Relaxed structures: CaLa2Ir

In CaLa2Ir, every Ir atom was replaced by Cu, Ru or Au. Each began in the structure of CaLa2Ir, and the atoms and the lattice relaxed within its symmetry.

CaLa2Ir (R-3m), relaxed in MS-PBEl (VASP):
{"group": "R-3m", "cell": {"a": 4.188, "c": 30.304}, "sites": [["Ca", "3a", 0, 0, 0], ["Ir", "3b", 0, 0, 0.5], ["La", "6c", 0, 0, 0.2164]]}

CaLa2Ir (R-3m), relaxed in HSE06 (our DFT code):
{"group": "R-3m", "cell": {"a": 4.191, "c": 30.36}, "sites": [["Ca", "3a", 0, 0, 0], ["Ir", "3b", 0, 0, 0.5], ["La", "6c", 0, 0, 0.2168]]}

CaLa2Cu (R-3m), unstable to distortion according to a learned potential, relaxed in PBEsol (our DFT code):
{"group": "R-3m", "cell": {"a": 3.758, "c": 31.11}, "sites": [["Ca", "3a", 0, 0, 0], ["Cu", "3b", 0, 0, 0.5], ["La", "6c", 0, 0, 0.23]]}

CaLa2Cu (R-3m), unstable to distortion according to a learned potential, relaxed in MS-PBEl (VASP):
{"group": "R-3m", "cell": {"a": 3.906, "c": 31.655}, "sites": [["Ca", "3a", 0, 0, 0], ["Cu", "3b", 0, 0, 0.5], ["La", "6c", 0, 0, 0.2265]]}

CaLa2Cu (R-3m), unstable to distortion according to a learned potential, relaxed in HSE06 (our DFT code):
{"group": "R-3m", "cell": {"a": 3.883, "c": 32.107}, "sites": [["Ca", "3a", 0, 0, 0], ["Cu", "3b", 0, 0, 0.5], ["La", "6c", 0, 0, 0.2292]]}

CaLa2Ru (R-3m), relaxed in PBEsol (our DFT code):
{"group": "R-3m", "cell": {"a": 4.041, "c": 28.73}, "sites": [["Ca", "3a", 0, 0, 0], ["La", "6c", 0, 0, 0.2195], ["Ru", "3b", 0, 0, 0.5]]}

CaLa2Ru (R-3m), relaxed in MS-PBEl (VASP):
{"group": "R-3m", "cell": {"a": 4.122, "c": 29.763}, "sites": [["Ca", "3a", 0, 0, 0], ["La", "6c", 0, 0, 0.2174], ["Ru", "3b", 0, 0, 0.5]]}

CaLa2Ru (R-3m), relaxed in HSE06 (our DFT code):
{"group": "R-3m", "cell": {"a": 4.119, "c": 29.602}, "sites": [["Ca", "3a", 0, 0, 0], ["La", "6c", 0, 0, 0.2177], ["Ru", "3b", 0, 0, 0.5]]}

CaLa2Au (R-3m), unstable to distortion according to a learned potential, relaxed in PBEsol (our DFT code):
{"group": "R-3m", "cell": {"a": 3.929, "c": 30.896}, "sites": [["Au", "3b", 0, 0, 0.5], ["Ca", "3a", 0, 0, 0], ["La", "6c", 0, 0, 0.2311]]}

CaLa2Au (R-3m), unstable to distortion according to a learned potential, relaxed in MS-PBEl (VASP):
{"group": "R-3m", "cell": {"a": 4.08, "c": 31.528}, "sites": [["Au", "3b", 0, 0, 0.5], ["Ca", "3a", 0, 0, 0], ["La", "6c", 0, 0, 0.2269]]}

CaLa2Au (R-3m), unstable to distortion according to a learned potential, relaxed in HSE06 (our DFT code):
{"group": "R-3m", "cell": {"a": 4.071, "c": 31.767}, "sites": [["Au", "3b", 0, 0, 0.5], ["Ca", "3a", 0, 0, 0], ["La", "6c", 0, 0, 0.2282]]}
